Relaxed structures: CuSe

Sheets with different numbers of (001) layers were taken from layered CuSe, stacked as in the bulk. Each sheet stands free in vacuum, and its atoms and in-plane lattice relaxed.

CuSe (Pmmn), relaxed in PBE+D3(BJ) (GPAW):
{"group": "Pmmn", "origin": 2, "cell": {"a": 2.825, "b": 3.924, "c": 6.303}, "sites": [["Cu", "2b", 0.25, 0.75, 0.5693], ["Se", "2a", 0.25, 0.25, 0.7907]]}

CuSe (Pmmn), relaxed in LDA (CP2K):
{"group": "Pmmn", "origin": 2, "cell": {"a": 2.814, "b": 3.864, "c": 6.417}, "sites": [["Cu", "2b", 0.25, 0.75, 0.5624], ["Se", "2a", 0.25, 0.25, 0.782]]}

A sheet of CuSe (Pmmn), 1 layer, relaxed in PBE+D3(BJ) (GPAW):
4
Lattice="3.9002 0 0 0 2.8062 0 0 0 16.69" pbc="T T F"
Se 1.95 1.403 6.481
Cu 0 1.403 7.904
Cu 1.95 0 8.786
Se 0 0 10.209

A sheet of CuSe (Pmmn), 1 layer, relaxed in LDA (CP2K):
4
Lattice="3.8457 0 0 0 2.8063 0 0 0 16.69" pbc="T T F"
Se 1.923 1.403 6.532
Cu 0 1.403 7.948
Cu 1.923 0 8.742
Se 0 0 10.158

A sheet of CuSe (Pmmn), 2 layers, relaxed in PBE+D3(BJ) (GPAW):
8
Lattice="3.9135 0 0 0 2.7977 0 0 0 23.0383" pbc="T T F"
Se 1.957 1.399 6.47
Cu 0 1.399 7.891
Cu 1.957 0 8.784
Se 0 0 10.184
Se 1.957 1.399 12.854
Cu 0 1.399 14.254
Cu 1.957 0 15.148
Se 0 0 16.568

A sheet of CuSe (Pmmn), 2 layers, relaxed in LDA (CP2K):
8
Lattice="3.8557 0 0 0 2.8071 0 0 0 23.0383" pbc="T T F"
Se 1.928 1.404 6.485
Cu 0 1.404 7.894
Cu 1.928 0 8.697
Se 0 0 10.11
Se 1.928 1.404 12.928
Cu 0 1.404 14.342
Cu 1.928 0 15.144
Se 0 0 16.553

A sheet of CuSe (Pmmn), 3 layers, relaxed in PBE+D3(BJ) (GPAW):
12
Lattice="3.9182 0 0 0 2.798 0 0 0 29.3866" pbc="T T F"
Se 1.959 1.399 6.475
Cu 0 1.399 7.895
Cu 1.959 0 8.787
Se 0 0 10.186
Se 1.959 1.399 12.846
Cu 0 1.399 14.245
Cu 1.959 0 15.142
Se 0 0 16.541
Se 1.959 1.399 19.201
Cu 0 1.399 20.6
Cu 1.959 0 21.492
Se 0 0 22.911

A sheet of CuSe (Pmmn), 3 layers, relaxed in LDA (CP2K):
12
Lattice="3.8604 0 0 0 2.8071 0 0 0 29.3866" pbc="T T F"
Se 1.93 1.404 6.479
Cu 0 1.404 7.888
Cu 1.93 0 8.687
Se 0 0 10.098
Se 1.93 1.404 12.883
Cu 0 1.404 14.291
Cu 1.93 0 15.095
Se 0 0 16.504
Se 1.93 1.404 19.288
Cu 0 1.404 20.699
Cu 1.93 0 21.498
Se 0 0 22.907

A sheet of CuSe (Pmmn), 4 layers, relaxed in PBE+D3(BJ) (GPAW):
16
Lattice="3.9216 0 0 0 2.7973 0 0 0 35.7349" pbc="T T F"
Se 1.961 1.399 6.484
Cu 0 1.399 7.902
Cu 1.961 0 8.793
Se 0 0 10.192
Se 1.961 1.399 12.85
Cu 0 1.399 14.248
Cu 1.961 0 15.144
Se 0 0 16.542
Se 1.961 1.399 19.193
Cu 0 1.399 20.591
Cu 1.961 0 21.486
Se 0 0 22.885
Se 1.961 1.399 25.543
Cu 0 1.399 26.941
Cu 1.961 0 27.832
Se 0 0 29.251

A sheet of CuSe (Pmmn), 4 layers, relaxed in LDA (CP2K):
16
Lattice="3.8634 0 0 0 2.8096 0 0 0 35.7349" pbc="T T F"
Se 1.932 1.405 6.478
Cu 0 1.405 7.886
Cu 1.932 0 8.682
Se 0 0 10.092
Se 1.932 1.405 12.864
Cu 0 1.405 14.272
Cu 1.932 0 15.072
Se 0 0 16.479
Se 1.932 1.405 19.256
Cu 0 1.405 20.663
Cu 1.932 0 21.463
Se 0 0 22.871
Se 1.932 1.405 25.643
Cu 0 1.405 27.053
Cu 1.932 0 27.849
Se 0 0 29.257
